Computed properties of CuGeBi (P3m1)

CuGeBi was modelled from AuSnAs (P3m1) by replacing Sn by Ge, then replacing As by Bi, then replacing Au by Cu.

Structure relaxed by PBEsol in our DFT code. Relaxed separately: the hybrid HSE06 (our DFT code), the machine-learned potential PET-OMat-S and r2SCAN (our DFT code).

Computing times, on virtual CPUs of a shared AMD EPYC server
Method | k-points | One run
PBEsol (our DFT code) | 13×13×10 | 47 s on 1 CPU
r2SCAN (our DFT code) | 13×13×10 | 38 s on 1 CPU
r2SCAN-L (VASP) | 13×13×10 | not given
HSE06 (our DFT code) | 11×11×8 | 55 s on 6 CPUs
PET-OMat-S | n/a | under 1 s on 1 CPU
One run is the wall time to compute the 3-atom cell from scratch, at fixed geometry with those k-points, plus any analysis of its bands, orbitals and charges, which differs between methods.

PBEsol: This metal's shear constants change too much with the k-mesh or smearing to give. The Fermi velocity is from interpolated bands, which at times puts it 10 to 20% too low. HSE06 tends to make a metal's bands too wide and its moments too large, so a GGA is often nearer to measurement. The density of states is a broadened average over interpolated bands, and can be 20% or more from the value at the Fermi level itself.

The crystal is trigonal (P3m1). Its primitive cell in extended XYZ format, in Å:
3
Lattice="4.0418 0 0 -2.0209 3.5003 0 0 0 4.4188" pbc="T T T"
Bi 2.021 1.167 3.269
Ge 0 2.334 1.002
Cu 0 0 0.402

At 0 K, PBEsol finds no imaginary vibration at the zone centre. In PBEsol it is unstable against its elements.

Formation energy (eV/atom): PBEsol gives 0.164, HSE06 gives 0.222, PET-OMat-S gives 0.193, r2SCAN gives 0.246
Volume per atom (Å³): PBEsol gives 20.84, HSE06 gives 21.70, PET-OMat-S gives 21.80, r2SCAN gives 22.13
Bulk modulus (GPa): PBEsol gives 56, HSE06 gives 41, PET-OMat-S gives 46, r2SCAN gives 39
Density of states at E_F (states/eV per atom): PBEsol gives 0.36, HSE06 gives 0.26, r2SCAN gives 0.31
Highest phonon at Γ (cm⁻¹): PBEsol gives 217, HSE06 gives 208, PET-OMat-S gives 202, r2SCAN gives 212
Mean Fermi velocity (10⁵ m/s): PBEsol gives 9.5, HSE06 gives 11.1, r2SCAN gives 9.1

It has no band gap in PBEsol. It has none in HSE06 either.